Relaxed structures: SrCuO2

In SrCuO2, one Cu atom in 8 was replaced by Mo or Ru. All runs used one cell of 32 atoms, in which the atoms and the lattice relaxed.

Mo substituting for Cu in SrCuO2 (Cmcm), 1 in 8, spin-polarized, relaxed in r2SCAN:
32
Lattice="0 0 8.015 7.2429 0.0639 -4.0075 1.8818 8.1197 -4.0075" pbc="T T T"
Sr 7.314 2.725 -5.009
O 7.279 5.242 -5.009
Cu 7.306 7.166 -5.009
Sr 5.519 5.395 -3.106
Cu 5.469 1.037 -3.007
O 5.526 2.947 -2.998
O 7.217 7.263 -3.007
O 3.332 7.25 -2.831
O 1.949 0.863 -1.002
O 5.494 0.944 -1.002
Sr 3.69 2.689 -1.002
Sr 7.264 2.754 -1.002
O 7.264 5.244 -1.002
O 3.813 5.311 -1.002
Mo 3.67 7.169 -1.002
Cu 7.162 7.174 -1.002
O 3.332 7.25 0.827
Cu 1.867 1.064 0.941
Cu 5.469 1.037 1.003
O 5.526 2.947 0.994
O 1.908 2.976 0.969
O 7.217 7.263 1.004
Sr 1.74 5.384 1.109
Sr 5.519 5.395 1.103
O 5.461 0.946 3.006
O 1.949 0.973 3.006
Sr 3.705 2.76 3.006
O 3.724 5.234 3.006
Cu 3.793 7.109 3.006
Sr 1.74 5.384 4.902
O 1.908 2.976 5.042
Cu 1.867 1.064 5.07

Mo substituting for Cu in SrCuO2 (Cmcm), 1 in 8, spin-polarized, relaxed in PBEsol (doubtful):
32
Lattice="0 0 8.0109 7.2056 0.0496 -4.0055 1.857 8.0206 -4.0055" pbc="T T T"
Sr 7.263 2.673 -5.007
O 7.241 5.142 -5.007
Cu 7.269 7.046 -5.007
Sr 5.491 5.331 -3.113
Cu 5.429 1.025 -3.012
O 5.487 2.914 -3.002
O 7.182 7.166 -3.019
O 3.338 7.156 -2.838
O 1.895 0.867 -1.001
O 5.443 0.913 -1.001
Sr 3.657 2.645 -1.001
Sr 7.196 2.706 -1.001
O 7.229 5.14 -1.001
O 3.796 5.245 -1.001
Mo 3.679 7.093 -1.001
Cu 7.086 7.053 -1.001
O 3.338 7.156 0.835
Cu 1.853 1.038 0.949
Cu 5.429 1.025 1.009
O 1.912 2.927 0.955
O 5.487 2.914 1
O 7.182 7.166 1.017
Sr 1.721 5.328 1.11
Sr 5.491 5.331 1.111
O 5.413 0.923 3.004
O 1.878 0.994 3.004
Sr 3.673 2.723 3.004
O 3.704 5.164 3.004
Cu 3.755 7.025 3.004
Sr 1.721 5.328 4.898
Cu 1.853 1.038 5.059
O 1.912 2.927 5.053

Ru substituting for Cu in SrCuO2 (Cmcm), 1 in 8, spin-polarized, relaxed in PBEsol (doubtful):
32
Lattice="0 0 7.8811 7.1659 -0.0042 -3.9405 1.7867 8.0626 -3.9405" pbc="T T T"
Sr 7.181 2.68 -4.926
O 7.168 5.149 -4.926
Cu 7.178 7.04 -4.926
Cu 5.383 1.003 -2.958
O 5.392 2.887 -2.954
Sr 5.404 5.329 -3.006
O 7.139 7.182 -2.957
O 3.471 7.21 -2.895
O 1.81 0.882 -0.985
O 5.385 0.862 -0.985
Sr 3.585 2.648 -0.985
Sr 7.152 2.697 -0.985
O 3.623 5.131 -0.985
O 7.171 5.149 -0.985
Ru 3.646 7.044 -0.985
Cu 7.089 7.041 -0.985
O 3.471 7.21 0.925
Cu 1.765 1.045 0.958
Cu 5.383 1.003 0.988
O 1.806 2.935 0.964
O 5.392 2.887 0.984
Sr 5.404 5.329 1.036
Sr 1.747 5.363 1.028
O 7.139 7.182 0.987
O 5.364 0.867 2.955
O 1.782 0.961 2.955
Sr 3.592 2.699 2.955
O 3.641 5.144 2.955
Cu 3.662 7.031 2.955
O 1.806 2.935 4.947
Sr 1.747 5.363 4.882
Cu 1.765 1.045 4.953
